Relaxed structures: TiW2Mo4Al

One point defect at a time was put into TiW2Mo4Al: Ti vacancy; Al-on-Ti antisite; W-on-Ti antisite. The perfect cell has 32 atoms. Its lattice was held, and the atoms relaxed.

TiW2Mo4Al (R-3m), relaxed in r2SCAN:
{"group": "R-3m", "cell": {"a": 4.449, "c": 21.75}, "sites": [["Al", "3a", 0, 0, 0], ["Mo", "6c", 0, 0, 0.1259], ["Mo", "6c", 0, 0, 0.3766], ["Ti", "3b", 0, 0, 0.5], ["W", "6c", 0, 0, 0.2522]]}

TiW2Mo4Al (R-3m), relaxed in PBEsol:
{"group": "R-3m", "cell": {"a": 4.422, "c": 21.598}, "sites": [["Al", "3a", 0, 0, 0], ["Mo", "6c", 0, 0, 0.126], ["Mo", "6c", 0, 0, 0.3766], ["Ti", "3b", 0, 0, 0.5], ["W", "6c", 0, 0, 0.2521]]}

TiW2Mo4Al (R-3m), relaxed in r2SCAN+rVV10+SOC:
{"group": "R-3m", "cell": {"a": 4.439, "c": 21.692}, "sites": [["Al", "3a", 0, 0, 0], ["Mo", "6c", 0, 0, 0.1259], ["Mo", "6c", 0, 0, 0.3766], ["Ti", "3b", 0, 0, 0.5], ["W", "6c", 0, 0, 0.2522]]}

A neutral Ti vacancy in TiW2Mo4Al (R-3m), 32-atom cell, relaxed in r2SCAN:
{"group": "R-3m", "cell": {"a": 8.897, "c": 21.75}, "sites": [["Al", "3a", 0, 0, 0], ["Al", "9e", 0, 0.5, 0], ["Mo", "6c", 0, 0, 0.1273], ["Mo", "6c", 0, 0, 0.3794], ["Mo", "18h", 0.0022, 0.5011, 0.3778], ["Mo", "18h", 0.0128, 0.5064, 0.1271], ["Ti", "9d", 0, 0.5, 0.5], ["W", "6c", 0, 0, 0.253], ["W", "18h", 0.0042, 0.5021, 0.7467]]}

A neutral Ti vacancy in TiW2Mo4Al (R-3m), 32-atom cell, relaxed in PBEsol:
{"group": "R-3m", "cell": {"a": 8.845, "c": 21.598}, "sites": [["Al", "3a", 0, 0, 0], ["Al", "9e", 0, 0.5, 0], ["Mo", "6c", 0, 0, 0.1272], ["Mo", "6c", 0, 0, 0.3793], ["Mo", "18h", 0.002, 0.501, 0.3777], ["Mo", "18h", 0.0109, 0.5055, 0.1271], ["Ti", "9d", 0, 0.5, 0.5], ["W", "6c", 0, 0, 0.2526], ["W", "18h", 0.0031, 0.5016, 0.7471]]}

A neutral Ti vacancy in TiW2Mo4Al (R-3m), 32-atom cell, relaxed in r2SCAN+rVV10+SOC:
{"group": "R-3m", "cell": {"a": 8.877, "c": 21.692}, "sites": [["Al", "3a", 0, 0, 0], ["Al", "9e", 0, 0.5, 0], ["Mo", "6c", 0, 0, 0.1273], ["Mo", "6c", 0, 0, 0.3794], ["Mo", "18h", 0.0022, 0.5011, 0.3777], ["Mo", "18h", 0.0124, 0.5062, 0.1271], ["Ti", "9d", 0, 0.5, 0.5], ["W", "6c", 0, 0, 0.2528], ["W", "18h", 0.0042, 0.5021, 0.7468]]}

A neutral Al-on-Ti antisite in TiW2Mo4Al (R-3m), 32-atom cell, relaxed in r2SCAN:
{"group": "R-3m", "cell": {"a": 8.897, "c": 21.75}, "sites": [["Al", "3a", 0, 0, 0], ["Al", "3b", 0, 0, 0.5], ["Al", "9e", 0, 0.5, 0], ["Mo", "6c", 0, 0, 0.1255], ["Mo", "6c", 0, 0, 0.375], ["Mo", "18h", 0.0003, 0.5002, 0.3768], ["Mo", "18h", 0.0025, 0.5012, 0.8743], ["Ti", "9d", 0, 0.5, 0.5], ["W", "6c", 0, 0, 0.2519], ["W", "18h", 0.0033, 0.5017, 0.2518]]}

A neutral Al-on-Ti antisite in TiW2Mo4Al (R-3m), 32-atom cell, relaxed in PBEsol:
{"group": "R-3m", "cell": {"a": 8.845, "c": 21.598}, "sites": [["Al", "3a", 0, 0, 0], ["Al", "3b", 0, 0, 0.5], ["Al", "9e", 0, 0.5, 0], ["Mo", "6c", 0, 0, 0.1256], ["Mo", "6c", 0, 0, 0.3749], ["Mo", "18h", 0.0003, 0.5002, 0.3769], ["Mo", "18h", 0.0026, 0.5013, 0.8742], ["Ti", "9d", 0, 0.5, 0.5], ["W", "6c", 0, 0, 0.2516], ["W", "18h", 0.0032, 0.5016, 0.2517]]}

A neutral Al-on-Ti antisite in TiW2Mo4Al (R-3m), 32-atom cell, relaxed in r2SCAN+rVV10+SOC:
{"group": "R-3m", "cell": {"a": 8.877, "c": 21.692}, "sites": [["Al", "3a", 0, 0, 0], ["Al", "3b", 0, 0, 0.5], ["Al", "9e", 0, 0.5, 0], ["Mo", "6c", 0, 0, 0.1256], ["Mo", "6c", 0, 0, 0.375], ["Mo", "18h", 0.0003, 0.5002, 0.3768], ["Mo", "18h", 0.0026, 0.5013, 0.8743], ["Ti", "9d", 0, 0.5, 0.5], ["W", "6c", 0, 0, 0.2519], ["W", "18h", 0.0033, 0.5016, 0.2517]]}

A neutral W-on-Ti antisite in TiW2Mo4Al (R-3m), 32-atom cell, relaxed in r2SCAN:
{"group": "R-3m", "cell": {"a": 8.897, "c": 21.75}, "sites": [["Al", "3a", 0, 0, 0], ["Al", "9e", 0, 0.5, 0], ["Mo", "6c", 0, 0, 0.1262], ["Mo", "6c", 0, 0, 0.3768], ["Mo", "18h", 0, 0.5, 0.3765], ["Mo", "18h", 0.0009, 0.5005, 0.1261], ["Ti", "9d", 0, 0.5, 0.5], ["W", "3b", 0, 0, 0.5], ["W", "6c", 0, 0, 0.2521], ["W", "18h", 0.001, 0.5005, 0.7476]]}

A neutral W-on-Ti antisite in TiW2Mo4Al (R-3m), 32-atom cell, relaxed in PBEsol:
{"group": "R-3m", "cell": {"a": 8.845, "c": 21.598}, "sites": [["Al", "3a", 0, 0, 0], ["Al", "9e", 0, 0.5, 0], ["Mo", "6c", 0, 0, 0.1263], ["Mo", "6c", 0, 0, 0.3767], ["Mo", "18h", 0.0001, 0.5, 0.3766], ["Mo", "18h", 0.0003, 0.5002, 0.1261], ["Ti", "9d", 0, 0.5, 0.5], ["W", "3b", 0, 0, 0.5], ["W", "6c", 0, 0, 0.252], ["W", "18h", 0.0009, 0.5005, 0.7478]]}

A neutral W-on-Ti antisite in TiW2Mo4Al (R-3m), 32-atom cell, relaxed in r2SCAN+rVV10+SOC:
{"group": "R-3m", "cell": {"a": 8.877, "c": 21.692}, "sites": [["Al", "3a", 0, 0, 0], ["Al", "9e", 0, 0.5, 0], ["Mo", "6c", 0, 0, 0.1261], ["Mo", "6c", 0, 0, 0.3766], ["Mo", "18h", 0.0001, 0.5, 0.3765], ["Mo", "18h", 0.0007, 0.5003, 0.126], ["Ti", "9d", 0, 0.5, 0.5], ["W", "3b", 0, 0, 0.5], ["W", "6c", 0, 0, 0.2521], ["W", "18h", 0.0009, 0.5004, 0.7477]]}
